Relaxed structures from a DFT study of interstitial As in ZrO2 (Pca21)

They can include metastable forms and reference structures, such as a clean host or a free molecule. Learned potentials proposed many of the starting structures, and made any amorphous part.

A periodic cell (AsO128Zr64, charge +2, atomic moments summing to 0.8 μB), relaxed in r2SCAN:
193
Lattice="0 10.1442 10.1948 0 10.1442 -10.1948 -10.5722 10.1442 0" pbc="T T T"
O -1.221 10.265 -8.896
O -3.888 15.031 -8.9
O -6.501 15.393 -8.909
O -9.14 20.008 -8.921
O -7.2 18.082 -8.368
O -1.951 13.064 -8.348
Zr -8.082 16.38 -7.656
Zr -0.166 8.892 -7.597
Zr -2.801 11.329 -7.635
Zr -5.452 14.028 -7.631
O -1.427 10.326 -6.358
O -6.717 15.402 -6.358
O -9.351 20.113 -6.387
O -4.087 15.045 -6.35
O -1.47 15.418 -6.3
O -8.678 22.51 -5.915
O -0.712 7.958 -5.79
O -3.366 12.333 -5.833
O -5.997 13.027 -5.809
O -0.752 13.017 -5.818
O -8.643 17.416 -5.831
O -3.372 17.427 -5.794
O -5.999 18.11 -5.816
Zr -2.493 8.957 -5.082
Zr -5.122 11.327 -5.104
Zr -7.763 14.022 -5.103
Zr -2.523 14.012 -5.057
Zr -10.392 16.401 -5.119
Zr -5.142 16.411 -5.086
Zr -7.767 19.104 -5.105
Zr -10.409 21.459 -5.105
O -1.228 5.291 -3.829
O -3.868 9.954 -3.815
O -6.506 10.333 -3.823
O -1.215 10.328 -3.817
O -9.159 15.028 -3.822
O -3.877 15.025 -3.808
O -6.517 15.398 -3.816
O -1.219 15.381 -3.794
O -9.15 20.1 -3.835
O -3.853 20.092 -3.81
O -6.499 20.46 -3.825
O -9.131 25.162 -3.8
O -4.559 12.336 -3.284
O -7.212 13.02 -3.256
O -1.936 13.018 -3.255
O -9.856 17.398 -3.278
O -7.217 18.089 -3.278
O -1.924 18.065 -3.29
O -9.848 22.479 -3.306
O -7.206 23.151 -3.288
O -1.94 7.951 -3.245
O -4.577 17.39 -3.247
Zr -0.168 3.907 -2.696
Zr -5.435 8.958 -2.565
Zr -0.16 8.957 -2.561
Zr -8.068 11.312 -2.57
Zr -5.43 14.034 -2.573
Zr -8.088 16.42 -2.552
Zr -2.795 16.369 -2.552
Zr -8.084 21.462 -2.555
Zr -2.791 6.243 -2.515
Zr -2.79 11.316 -2.538
Zr -0.145 14.021 -2.541
Zr -5.435 19.1 -2.546
O -4.045 9.926 -1.268
O -6.675 10.318 -1.278
O -1.41 10.312 -1.27
O -9.375 14.97 -1.267
O -4.046 15.002 -1.263
O -6.661 15.443 -1.272
O -1.407 15.403 -1.258
O -9.346 20.086 -1.282
O -4.057 20.104 -1.261
O -6.702 20.472 -1.277
O -9.339 25.147 -1.264
O -1.405 5.116 -1.238
O -0.635 2.588 -0.839
O -5.968 12.999 -0.756
O -3.319 7.222 -0.685
O -5.957 7.938 -0.736
O -0.714 7.932 -0.723
O -8.633 12.186 -0.654
O -3.337 12.306 -0.71
O -0.699 13.016 -0.724
O -8.64 17.399 -0.735
O -3.321 17.381 -0.733
O -5.977 18.106 -0.718
O -0.665 18.115 -0.681
O -8.627 22.466 -0.736
O -3.3 22.487 -0.716
O -5.977 23.157 -0.728
O -8.587 27.478 -0.67
Zr -10.399 10.874 -0.06
Zr -5.128 6.234 0.003
Zr -7.694 8.891 -0.017
Zr -2.481 8.959 0.008
Zr -5.098 11.289 -0.008
Zr -2.463 14.022 0.006
Zr -7.538 14.072 0.045
Zr -5.082 16.411 -0.003
Zr -7.754 19.112 -0.014
Zr -2.51 19.053 0.023
Zr -10.398 21.464 -0.009
Zr -5.115 21.47 0
Zr -7.761 24.16 0
Zr -10.395 26.52 0.004
Zr -2.553 3.909 0.066
Zr -10.394 16.478 0.08
As -10.065 13.567 0.276
O -3.868 9.954 1.276
O -6.503 10.318 1.278
O -1.218 10.352 1.269
O -3.816 15.024 1.297
O -6.389 15.375 1.3
O -1.194 15.386 1.284
O -9.133 20.11 1.266
O -3.846 20.108 1.289
O -6.488 20.478 1.27
O -9.134 25.149 1.284
O -1.299 5.43 1.382
O -8.97 15.214 1.355
O -9.939 12.3 1.701
O -4.586 7.27 1.822
O -4.573 12.326 1.813
O -7.2 13.007 1.835
O -1.924 13.027 1.847
O -4.545 17.426 1.805
O -9.856 17.473 1.848
O -7.192 18.112 1.803
O -1.928 18.071 1.84
O -9.856 22.47 1.825
O -4.56 22.487 1.817
O -7.208 23.164 1.828
O -1.962 8.028 1.877
O -9.869 27.506 1.863
Zr -8.067 11.298 2.53
Zr -2.801 11.331 2.537
Zr -5.428 19.112 2.539
Zr -8.082 21.469 2.538
Zr -2.846 6.316 2.571
Zr -5.443 8.964 2.556
Zr -0.168 9.003 2.557
Zr -5.396 14.007 2.593
Zr -0.145 14.024 2.551
Zr -2.791 16.384 2.555
Zr -8.024 16.482 2.641
Zr -0.278 4.018 2.701
O -4.066 9.967 3.832
O -6.721 10.342 3.818
O -1.419 10.361 3.831
O -1.414 15.406 3.831
O -9.341 20.108 3.822
O -4.061 20.103 3.831
O -6.694 20.474 3.822
O -9.339 25.168 3.831
O -4.06 15.037 3.853
O -9.385 15.067 3.873
O -6.707 15.381 3.851
O -6.008 18.073 4.348
O -0.704 7.973 4.4
O -3.361 12.351 4.359
O -5.997 13.012 4.395
O -0.691 13.05 4.412
O -8.647 17.426 4.431
O -3.353 17.408 4.383
O -8.629 22.474 4.366
Zr -2.48 8.979 5.085
Zr -5.119 11.324 5.108
Zr -7.776 14.02 5.1
Zr -2.487 14.035 5.085
Zr -10.42 16.422 5.147
Zr -5.114 16.404 5.121
Zr -7.754 19.124 5.101
Zr -10.398 21.474 5.089
O -1.22 10.335 6.376
O -3.847 15.017 6.4
O -6.495 15.393 6.389
O -9.155 20.096 6.361
O -4.553 12.318 6.931
O -1.912 13.019 6.91
O -4.557 17.39 6.943
O -7.207 18.093 6.93
O -9.825 22.48 6.907
O -9.852 17.364 6.967
Zr -0.187 8.902 7.582
Zr -2.8 11.32 7.642
Zr -5.438 14.021 7.643
Zr -8.061 16.376 7.657
O -1.43 10.233 8.902
O -4.071 15.016 8.947
O -6.693 15.38 8.93
O -9.269 19.926 8.855

A periodic cell (AsO128Zr64, charge +4, atomic moments summing to 0.8 μB), relaxed in r2SCAN:
193
Lattice="0 10.1442 10.1948 0 10.1442 -10.1948 -10.5722 10.1442 0" pbc="T T T"
O -1.253 10.34 -8.95
O -3.872 15.009 -8.894
O -6.521 15.377 -8.907
O -9.172 20.097 -8.925
O -1.914 13.022 -8.39
O -7.227 18.079 -8.4
Zr -0.153 8.985 -7.656
Zr -2.813 11.325 -7.666
Zr -5.444 14.014 -7.623
Zr -8.088 16.402 -7.647
O -1.411 10.349 -6.39
O -4.06 15.019 -6.356
O -6.675 15.442 -6.37
O -9.351 20.102 -6.361
O -3.393 17.408 -5.954
O -6.018 18.085 -5.861
O -8.64 22.509 -5.866
O -0.669 7.989 -5.821
O -3.316 12.336 -5.84
O -0.693 13.032 -5.806
O -5.996 13.052 -5.802
O -8.615 17.407 -5.826
Zr -2.447 8.967 -5.115
Zr -5.081 11.331 -5.112
Zr -2.477 14.026 -5.095
Zr -7.704 14.141 -5.094
Zr -5.106 16.419 -5.147
Zr -10.359 16.451 -5.116
Zr -7.73 19.107 -5.08
Zr -10.383 21.476 -5.098
O -1.201 5.259 -3.831
O -3.76 9.976 -3.822
O -6.291 10.314 -3.774
O -1.157 10.334 -3.822
O -9.129 15.04 -3.802
O -3.859 15.115 -3.808
O -6.472 15.448 -3.815
O -1.186 15.405 -3.812
O -9.055 20.129 -3.788
O -6.304 20.384 -3.768
O -9.122 25.155 -3.818
O -4.34 17.716 -3.533
O -1.898 7.957 -3.275
O -4.516 12.387 -3.317
O -1.916 13.045 -3.265
O -7.181 13.073 -3.344
O -9.823 17.427 -3.288
O -7.17 18.046 -3.258
O -9.837 22.478 -3.261
O -7.18 23.118 -3.321
O -1.801 18.012 -3.178
Zr -0.137 3.922 -2.578
Zr -0.135 8.977 -2.557
Zr -2.771 11.335 -2.559
Zr -5.423 14.032 -2.581
Zr -0.146 14.014 -2.551
Zr -2.788 6.303 -2.522
Zr -5.37 8.94 -2.547
Zr -2.779 16.348 -2.511
Zr -8.097 16.4 -2.527
Zr -8.074 21.493 -2.499
Zr -5.485 19.004 -2.419
Zr -7.842 11.498 -2.307
O -1.392 5.224 -1.287
O -4.04 9.953 -1.274
O -1.413 10.34 -1.264
O -9.394 15.017 -1.264
O -4.087 15.017 -1.259
O -6.71 15.364 -1.254
O -1.434 15.39 -1.253
O -4.104 20.192 -1.323
O -9.348 25.184 -1.263
O -6.668 10.248 -1.214
O -9.377 20.09 -1.218
O -6.764 20.43 -1.218
O -0.96 2.688 -0.987
O -6.172 12.844 -0.918
O -8.76 27.656 -0.869
O -0.72 7.936 -0.768
O -3.457 17.459 -0.821
O -3.36 7.251 -0.728
O -6.027 7.9 -0.738
O -3.4 12.339 -0.73
O -8.777 12.452 -0.74
O -0.715 13.019 -0.717
O -8.652 17.38 -0.716
O -6.061 18.047 -0.703
O -0.764 18.042 -0.654
O -8.663 22.471 -0.705
O -6.06 23.152 -0.728
O -3.483 22.541 -0.461
Zr -5.144 6.254 0.024
Zr -7.764 8.917 0.025
Zr -2.458 8.944 -0.029
Zr -10.44 11.315 -0.005
Zr -5.13 11.29 -0.021
Zr -2.484 13.998 0.014
Zr -7.784 14.07 0.038
Zr -10.42 16.424 0.01
Zr -5.133 16.36 0.025
Zr -7.842 19.081 0.045
Zr -2.518 19.084 -0.004
Zr -10.432 21.474 0.026
Zr -7.786 24.176 0.016
Zr -10.411 26.497 0.033
Zr -2.469 3.975 0.056
Zr -5.242 21.473 0.051
O -3.897 9.907 1.245
O -3.909 20.085 1.244
O -1.209 5.239 1.271
O -6.515 10.336 1.307
O -1.25 10.321 1.295
O -9.153 15.045 1.281
O -3.871 15.03 1.277
O -6.506 15.388 1.286
O -1.238 15.39 1.276
O -6.568 20.46 1.301
O -9.16 25.178 1.285
O -9.189 20.076 1.357
O -4.582 7.257 1.812
O -1.898 7.915 1.76
O -9.867 12.345 1.768
O -4.586 12.351 1.756
O -7.203 13.016 1.794
O -1.925 12.991 1.806
O -9.863 17.428 1.824
O -4.566 17.418 1.788
O -7.209 18.09 1.84
O -1.942 18.126 1.813
O -7.238 23.152 1.842
O -9.855 27.552 1.817
O -4.65 22.415 1.921
O -9.846 22.476 1.862
Zr -2.895 11.281 2.423
Zr -2.803 6.245 2.521
Zr -5.457 14.024 2.547
Zr -0.162 14.028 2.534
Zr -2.808 16.448 2.506
Zr -5.426 19.121 2.529
Zr -8.075 21.444 2.522
Zr -0.152 3.863 2.576
Zr -0.222 8.93 2.595
Zr -5.455 8.966 2.577
Zr -8.089 11.307 2.551
Zr -8.089 16.402 2.55
O -1.431 5.238 3.82
O -4.203 10.069 3.826
O -1.667 10.176 3.787
O -9.334 15.025 3.823
O -4.061 15.065 3.802
O -6.697 15.393 3.829
O -1.37 15.528 3.784
O -4.039 20.081 3.814
O -6.687 20.459 3.837
O -9.314 25.147 3.836
O -6.764 10.35 3.879
O -9.322 20.114 3.955
O -3.252 12.432 4.337
O -8.624 17.412 4.333
O -5.924 18.077 4.335
O -0.76 7.877 4.351
O -5.93 13.026 4.371
O -0.745 13.152 4.357
O -3.313 17.38 4.384
O -8.515 22.427 4.459
Zr -2.507 14.333 5.016
Zr -7.75 14.018 5.09
Zr -10.385 16.354 5.076
Zr -5.115 16.398 5.109
Zr -7.611 18.992 5.095
Zr -5.086 11.372 5.181
Zr -2.488 8.677 5.292
Zr -1.573 11.56 5.269
As -9.582 21.356 5.346
O -3.219 10.437 6.213
O -0.691 10.03 6.279
O -3.845 15.06 6.392
O -6.49 15.391 6.382
O -8.71 20.291 6.408
O -1.924 12.964 6.766
O -9.754 17.44 6.8
O -9.76 22.481 6.837
O -4.528 17.409 6.895
O -7.136 18.054 6.88
O -4.548 12.373 7.058
Zr -8.067 16.375 7.625
Zr -5.464 14.052 7.677
Zr -0.006 8.798 7.827
Zr -2.798 11.565 8.067
O -1.437 10.23 8.884
O -4.057 15.018 8.944
O -6.733 15.398 8.943
O -9.311 20.188 8.925

A periodic cell (AsO64Zr32, charge -1), relaxed in r2SCAN:
97
Lattice="10.5722 0 0 5.2861 -10.1442 0 5.2861 0 -10.1948" pbc="T T T"
Zr 13.39 -6.293 -10.162
Zr 18.672 -6.264 -10.128
Zr 10.772 -3.913 -10.115
As 11.05 -7.225 -9.419
O 14.616 -9.942 -8.984
O 19.901 -9.935 -9.012
O 12.266 -4.887 -8.992
O 6.673 -0.162 -8.985
O 11.973 -0.196 -8.978
O 17.303 -5.258 -8.913
O 14.754 -4.924 -8.89
O 9.326 -4.775 -8.815
O 16.497 -8.003 -8.358
O 5.984 -2.87 -8.361
O 13.928 -2.15 -8.422
O 13.842 -7.25 -8.277
O 11.268 -2.817 -8.314
O 8.601 -2.122 -8.324
O 8.456 -7.179 -8.172
Zr 18.314 -8.985 -7.687
Zr 10.402 -1.151 -7.686
Zr 5.119 -1.144 -7.704
Zr 13.043 -8.991 -7.604
Zr 15.716 -6.269 -7.633
Zr 7.743 -3.854 -7.65
Zr 13.133 -3.805 -7.589
O 11.226 -8.07 -7.297
Zr 10.215 -6.224 -7.318
O 9.173 -9.945 -6.438
O 14.46 -9.95 -6.419
O 6.479 -5.252 -6.362
O 6.567 -0.299 -6.398
O 11.817 -0.196 -6.429
O 11.788 -5.259 -6.34
O 14.437 -4.89 -6.343
O 9.057 -4.822 -6.252
O 4.541 -2.21 -5.902
O 7.236 -7.997 -5.8
O 15.192 -7.226 -5.78
O 7.202 -2.897 -5.794
O 12.493 -2.875 -5.752
O 9.883 -2.162 -5.777
O 9.804 -7.151 -5.471
O 12.742 -8.136 -5.404
Zr 10.809 -8.92 -5.196
Zr 16.019 -8.973 -5.145
Zr 13.399 -6.259 -5.053
Zr 5.431 -3.866 -5.114
Zr 10.732 -3.879 -5.059
Zr 8.084 -1.188 -5.136
Zr 13.398 -1.164 -5.132
Zr 7.995 -6.273 -5.009
O 9.373 -9.961 -3.911
O 14.616 -9.96 -3.889
O 6.68 -0.221 -3.858
O 11.948 -0.233 -3.913
O 11.996 -5.282 -3.793
O 6.664 -5.243 -3.8
O 9.33 -4.86 -3.773
O 14.633 -4.872 -3.8
O 5.99 -7.976 -3.341
O 5.984 -2.89 -3.295
O 3.348 -2.194 -3.275
O 8.629 -2.216 -3.296
O 11.22 -7.993 -3.187
O 8.566 -7.19 -3.161
O 13.929 -7.196 -3.173
O 11.288 -2.962 -3.215
Zr 13.019 -8.936 -2.653
Zr 10.384 -1.257 -2.682
Zr 7.807 -9.001 -2.644
Zr 5.155 -6.265 -2.582
Zr 5.142 -1.175 -2.597
Zr 10.389 -6.247 -2.541
Zr 7.756 -3.908 -2.533
Zr 13.092 -3.923 -2.505
O 14.387 -10.036 -1.433
O 1.373 -0.445 -1.444
O 9.223 -9.987 -1.341
O 6.513 -5.274 -1.273
O 11.812 -5.296 -1.254
O 6.525 -0.172 -1.326
O 3.901 -4.957 -1.21
O 9.168 -4.827 -1.247
O 7.32 -8.16 -0.909
O 4.657 -7.39 -0.831
O 7.207 -2.846 -0.785
O 12.578 -7.974 -0.67
O 9.895 -7.244 -0.686
O 2.007 -2.973 -0.65
O 4.612 -2.209 -0.713
O 9.921 -2.125 -0.706
Zr 5.449 -9.393 -0.289
Zr 10.741 -8.967 -0.055
Zr 8.055 -1.188 -0.069
Zr 10.742 -3.898 -0.006
Zr 2.88 -1.214 -0.049

A periodic cell (AsO64Zr32, charge -1), relaxed in r2SCAN:
97
Lattice="10.5722 0 0 5.2861 -10.1442 0 5.2861 0 -10.1948" pbc="T T T"
Zr 13.339 -6.326 -10.168
O 14.606 -0.029 -9.148
O 17.233 -5.224 -8.953
O 6.766 -0.152 -8.963
O 14.661 -9.968 -8.92
O 12.003 -5.192 -8.915
O 14.632 -4.911 -8.92
O 9.324 -4.8 -8.938
O 11.996 -0.207 -8.93
O 11.404 -7.661 -8.756
O 16.558 -7.97 -8.372
O 8.472 -7.036 -8.387
O 6.019 -2.85 -8.404
O 11.286 -2.884 -8.367
O 13.938 -2.227 -8.377
O 13.93 -7.292 -8.316
O 8.64 -2.165 -8.336
Zr 18.34 -8.93 -7.69
Zr 15.716 -6.255 -7.663
Zr 7.741 -3.876 -7.672
Zr 13.09 -3.878 -7.66
Zr 5.146 -1.158 -7.655
Zr 10.45 -1.185 -7.663
Zr 13.093 -9.023 -7.583
Zr 10.377 -6.082 -7.607
As 10.374 -8.601 -7.485
O 14.501 -9.959 -6.386
O 6.528 -5.275 -6.391
O 11.834 -5.269 -6.366
O 14.466 -4.891 -6.378
O 9.171 -4.829 -6.368
O 11.828 -0.186 -6.393
O 9.134 -10.018 -6.312
O 6.651 -0.401 -6.28
O 7.301 -7.965 -5.838
O 15.218 -7.245 -5.806
O 7.268 -2.966 -5.779
O 12.521 -2.904 -5.817
O 4.594 -2.23 -5.831
O 9.915 -2.185 -5.796
O 12.652 -8.024 -5.709
O 9.98 -7.019 -5.341
Zr 16.059 -8.971 -5.125
Zr 8.116 -6.258 -5.064
Zr 13.42 -6.25 -5.101
Zr 5.476 -3.905 -5.112
Zr 10.754 -3.907 -5.087
Zr 8.139 -1.228 -5.096
Zr 13.397 -1.228 -5.092
Zr 10.848 -8.942 -4.978
O 14.675 -9.971 -3.863
O 9.39 -9.965 -3.798
O 6.706 -5.279 -3.808
O 12.008 -5.275 -3.821
O 14.65 -4.893 -3.826
O 9.331 -4.815 -3.781
O 6.759 -0.18 -3.776
O 12.017 -0.211 -3.85
O 5.999 -7.991 -3.295
O 13.934 -7.255 -3.281
O 6 -2.897 -3.267
O 11.311 -2.904 -3.287
O 3.366 -2.203 -3.256
O 8.58 -7.229 -3.171
O 8.631 -2.2 -3.246
O 11.309 -7.98 -3.14
Zr 7.793 -8.992 -2.58
Zr 5.134 -6.285 -2.565
Zr 10.372 -6.259 -2.575
Zr 10.409 -1.218 -2.598
Zr 13.102 -8.949 -2.532
Zr 7.768 -3.917 -2.537
Zr 13.065 -3.911 -2.547
Zr 5.146 -1.2 -2.543
O 14.455 -10.007 -1.36
O 9.158 -9.979 -1.268
O 6.493 -5.324 -1.256
O 11.769 -5.269 -1.296
O 3.881 -4.9 -1.282
O 9.118 -4.941 -1.251
O 1.238 -0.249 -1.318
O 6.519 -0.213 -1.267
O 7.236 -8.006 -0.809
O 4.53 -7.34 -0.81
O 9.854 -2.243 -0.793
O 12.532 -7.998 -0.675
O 9.864 -7.271 -0.688
O 7.221 -2.954 -0.726
O 1.953 -2.913 -0.72
O 4.602 -2.193 -0.713
Zr 5.458 -9.025 -0.137
Zr 8.07 -1.216 -0.055
Zr 10.736 -8.975 -0.013
Zr 13.352 -6.252 -0.017
Zr 5.462 -3.905 -0.018
Zr 10.708 -3.907 -0.017
Zr 2.821 -1.21 -0.001

A periodic cell (AsO64Zr32, charge +1), relaxed in r2SCAN:
97
Lattice="10.5722 0 0 5.2861 -10.1442 0 5.2861 0 -10.1948" pbc="T T T"
Zr 10.665 -8.896 -10.175
Zr 16.006 -3.928 -10.187
O 7.33 -2.927 -9.99
Zr 8.077 -0.899 -9.913
O 17.233 -5.322 -8.991
O 11.967 -5.237 -9.005
O 14.611 -4.866 -8.993
O 9.323 -4.844 -9.027
O 19.898 -9.941 -8.92
O 14.673 -9.834 -8.86
O 11.999 -0.173 -8.936
O 6.629 -0.107 -8.812
O 8.651 -7.25 -8.45
O 11.237 -2.863 -8.455
O 16.581 -7.959 -8.378
O 11.286 -7.901 -8.357
O 13.88 -2.156 -8.384
O 13.885 -7.187 -8.311
O 5.807 -3.011 -8.085
O 8.638 -1.971 -8.115
Zr 7.73 -3.791 -7.793
Zr 18.348 -8.931 -7.676
Zr 10.38 -6.209 -7.708
Zr 15.73 -6.239 -7.72
Zr 13.044 -3.882 -7.716
Zr 13.042 -8.887 -7.575
Zr 5.083 -1.172 -7.608
Zr 10.467 -1.163 -7.614
O 11.822 -5.26 -6.488
O 14.47 -4.868 -6.486
O 9.158 -4.835 -6.469
O 9.135 -9.948 -6.362
O 6.558 -5.273 -6.449
O 11.831 -0.185 -6.353
O 14.456 -9.915 -6.341
O 6.488 -0.185 -6.33
O 15.167 -7.292 -5.876
O 9.865 -7.247 -5.865
O 12.521 -2.922 -5.867
O 7.23 -7.951 -5.841
O 12.487 -8.001 -5.776
O 7.291 -2.899 -5.82
O 4.572 -2.145 -5.788
O 9.946 -2.126 -5.756
Zr 13.431 -6.31 -5.303
Zr 8.095 -6.226 -5.186
Zr 5.513 -3.862 -5.235
Zr 10.706 -3.902 -5.175
Zr 10.687 -8.958 -5.086
Zr 16.048 -8.974 -5.113
Zr 8.121 -1.177 -5.131
Zr 13.368 -1.211 -5.123
O 11.818 -5.518 -4.046
O 14.725 -5.001 -4.036
O 6.718 -5.267 -3.889
O 9.309 -4.88 -3.885
O 9.348 -10.027 -3.81
O 14.664 -9.935 -3.811
O 12.024 -0.253 -3.773
O 6.744 -0.189 -3.828
O 3.464 -2.362 -3.389
O 5.999 -7.998 -3.295
O 8.617 -7.292 -3.3
O 13.867 -7.185 -3.299
O 11.341 -2.982 -3.325
O 6.036 -2.878 -3.342
O 8.681 -2.179 -3.273
O 11.216 -8.047 -3.204
Zr 13.086 -4.408 -2.941
Zr 13.075 -8.938 -2.578
Zr 5.187 -6.289 -2.64
Zr 10.337 -6.294 -2.602
Zr 7.779 -3.891 -2.626
Zr 5.233 -1.153 -2.627
Zr 10.419 -1.195 -2.569
Zr 7.768 -8.989 -2.505
As 2.663 -2.408 -1.608
O 11.839 -5.224 -1.386
O 3.903 -4.938 -1.429
O 14.398 -9.98 -1.283
O 6.539 -5.281 -1.345
O 9.157 -4.875 -1.33
O 6.512 -0.213 -1.279
O 9.212 -9.882 -1.229
O 1.118 -0.055 -1.21
O 4.418 -2.28 -0.856
O 4.585 -7.246 -0.794
O 7.181 -2.86 -0.779
O 12.53 -7.951 -0.746
O 7.242 -7.945 -0.7
O 9.893 -7.201 -0.693
O 9.955 -2.201 -0.721
Zr 13.382 -6.229 -0.077
Zr 5.484 -3.949 -0.081
Zr 10.776 -8.928 -0.038
Zr 8.096 -6.249 -0.04
Zr 8.092 -1.177 -0.016

A periodic cell (AsO64Zr32, charge +1), relaxed in r2SCAN:
97
Lattice="10.5722 0 0 5.2861 -10.1442 0 5.2861 0 -10.1948" pbc="T T T"
Zr 10.682 -8.951 -10.167
O 11.803 -5.478 -9.134
O 14.779 -5.015 -9.109
O 17.315 -5.247 -8.956
O 9.323 -4.838 -8.952
O 19.902 -10.028 -8.891
O 14.624 -9.872 -8.901
O 6.726 -0.17 -8.906
O 11.999 -0.23 -8.874
O 14.015 -2.376 -8.53
O 16.555 -7.986 -8.386
O 8.606 -7.27 -8.386
O 6.019 -2.857 -8.416
O 11.204 -8.02 -8.289
O 13.82 -7.103 -8.321
O 11.38 -2.904 -8.261
O 8.669 -2.143 -8.348
Zr 13.143 -4.523 -7.971
Zr 13.045 -8.903 -7.651
Zr 10.323 -6.269 -7.68
Zr 15.795 -6.281 -7.688
Zr 7.774 -3.865 -7.701
Zr 5.213 -1.147 -7.67
Zr 18.332 -8.97 -7.598
Zr 10.36 -1.118 -7.636
As 13.033 -2.38 -6.958
O 14.493 -4.94 -6.461
O 14.386 -9.955 -6.368
O 11.837 -5.261 -6.447
O 6.533 -5.234 -6.416
O 9.15 -4.858 -6.407
O 6.499 -0.177 -6.362
O 9.177 -9.872 -6.32
O 11.685 -0.029 -6.295
O 15.148 -7.25 -5.859
O 7.178 -2.836 -5.855
O 4.436 -2.215 -5.917
O 7.215 -7.898 -5.82
O 12.516 -7.949 -5.797
O 9.871 -7.194 -5.782
O 9.92 -2.167 -5.781
Zr 5.443 -3.889 -5.161
Zr 10.745 -8.918 -5.111
Zr 8.079 -6.219 -5.115
Zr 13.38 -6.231 -5.127
Zr 10.709 -3.907 -5.071
Zr 8.077 -1.16 -5.091
Zr 15.955 -8.888 -5.041
O 12.543 -2.92 -4.889
Zr 13.376 -0.982 -4.856
O 11.929 -5.321 -3.869
O 6.665 -5.218 -3.887
O 9.309 -4.848 -3.87
O 14.593 -4.83 -3.894
O 9.363 -9.86 -3.766
O 14.602 -9.926 -3.807
O 6.694 -0.161 -3.824
O 11.933 -0.132 -3.722
O 11.27 -7.952 -3.252
O 13.927 -7.231 -3.307
O 5.945 -2.857 -3.321
O 8.576 -2.131 -3.251
O 5.999 -7.901 -3.239
O 8.595 -7.192 -3.212
O 3.356 -2.003 -3.023
O 11.069 -3.01 -2.943
Zr 12.992 -3.79 -2.678
Zr 13.049 -8.919 -2.57
Zr 5.096 -6.195 -2.597
Zr 10.426 -6.219 -2.602
Zr 7.75 -3.871 -2.6
Zr 7.754 -8.91 -2.49
Zr 5.168 -1.153 -2.507
Zr 10.369 -1.159 -2.504
O 6.528 -5.247 -1.37
O 9.169 -4.857 -1.357
O 14.423 -9.919 -1.258
O 11.84 -5.267 -1.323
O 3.886 -4.809 -1.341
O 6.543 -0.166 -1.256
O 9.168 -9.915 -1.241
O 1.198 -0.174 -1.225
O 9.869 -7.283 -0.759
O 7.203 -7.998 -0.668
O 12.512 -7.935 -0.725
O 4.586 -7.225 -0.74
O 2.003 -2.881 -0.699
O 7.211 -2.904 -0.741
O 9.848 -2.127 -0.678
O 4.657 -2.107 -0.619
Zr 8.131 -6.305 -0.186
Zr 13.384 -6.208 -0.066
Zr 5.417 -3.894 -0.065
Zr 10.799 -3.842 -0.117
Zr 10.758 -8.965 -0.011
Zr 2.818 -1.157 -0.013
Zr 8.074 -1.179 -0.045

A periodic cell (AsO64Zr32, charge +3), relaxed in r2SCAN:
97
Lattice="10.5722 0 0 5.2861 -10.1442 0 5.2861 0 -10.1948" pbc="T T T"
Zr 16.064 -9.028 -10.193
Zr 10.693 -3.836 -10.165
Zr 18.661 -6.261 -10.128
Zr 13.18 -6.242 -10.025
Zr 15.991 -3.711 -10.017
O 11.958 -0.181 -8.955
O 14.591 -9.89 -8.924
O 19.881 -9.938 -8.949
O 9.35 -4.869 -8.895
O 14.587 -4.847 -8.891
O 6.673 -0.153 -8.93
O 11.931 -5.217 -8.754
O 17.287 -5.233 -8.828
O 16.563 -7.96 -8.386
O 11.279 -7.917 -8.383
O 8.628 -7.274 -8.369
O 11.287 -2.824 -8.381
O 8.62 -2.167 -8.397
O 13.955 -2.208 -8.44
O 6.001 -2.846 -8.284
O 13.833 -7.193 -8.223
Zr 18.298 -8.961 -7.664
Zr 15.68 -6.244 -7.687
Zr 5.081 -1.14 -7.696
Zr 10.366 -1.141 -7.699
Zr 13.029 -8.94 -7.628
Zr 10.346 -6.245 -7.616
Zr 7.785 -3.872 -7.6
Zr 13.048 -3.806 -7.629
O 9.131 -9.99 -6.411
O 14.423 -9.924 -6.365
O 8.998 -5.028 -6.391
O 14.381 -4.838 -6.361
O 6.559 -0.273 -6.431
O 11.776 -0.22 -6.388
O 6.37 -5.231 -6.326
O 11.569 -5.377 -6.082
O 17.724 -7.979 -5.888
O 9.82 -2.181 -5.927
O 9.774 -7.415 -5.804
O 15.159 -7.27 -5.844
O 7.232 -2.926 -5.751
O 12.488 -2.886 -5.829
O 4.564 -2.143 -5.839
O 12.381 -7.932 -5.675
Zr 10.735 -9.279 -5.164
Zr 16.003 -8.989 -5.115
Zr 7.829 -6.258 -5.132
Zr 13.537 -6.245 -5.112
Zr 5.399 -3.823 -5.071
Zr 8.104 -1.212 -5.115
Zr 13.342 -1.179 -5.1
Zr 10.711 -3.676 -5.016
Zr 10.622 -6.538 -4.175
O 9.352 -4.883 -3.912
O 6.693 -0.306 -3.852
O 9.321 -10.03 -3.843
O 14.62 -9.973 -3.829
O 6.693 -5.247 -3.753
O 14.69 -4.906 -3.79
O 11.981 -0.165 -3.829
O 12.144 -5.223 -3.738
O 8.66 -7.304 -3.428
O 11.225 -8.194 -3.312
O 6.012 -7.912 -3.315
O 13.945 -7.283 -3.282
O 11.318 -2.825 -3.265
O 3.374 -2.23 -3.306
O 8.711 -2.244 -3.326
O 6.005 -2.889 -3.226
Zr 13.051 -8.969 -2.594
Zr 7.776 -8.909 -2.593
Zr 7.755 -3.873 -2.562
Zr 5.118 -6.261 -2.494
Zr 13.081 -3.84 -2.489
Zr 5.111 -1.195 -2.54
Zr 10.417 -1.121 -2.538
As 10.363 -6.136 -1.658
O 9.189 -9.874 -1.285
O 14.431 -9.925 -1.291
O 6.542 -0.204 -1.296
O 1.229 -0.144 -1.281
O 6.455 -5.242 -1.175
O 3.801 -4.887 -1.229
O 9.113 -4.932 -1.206
O 11.706 -5.157 -1.07
O 12.393 -7.863 -0.818
O 7.234 -7.909 -0.748
O 4.542 -7.258 -0.692
O 7.234 -2.896 -0.729
O 1.907 -2.826 -0.687
O 4.552 -2.154 -0.729
O 9.848 -2.148 -0.742
O 9.851 -7.132 -0.327
Zr 8.073 -1.166 -0.052
Zr 5.439 -8.945 -0.005
Zr 2.788 -1.118 -0.011
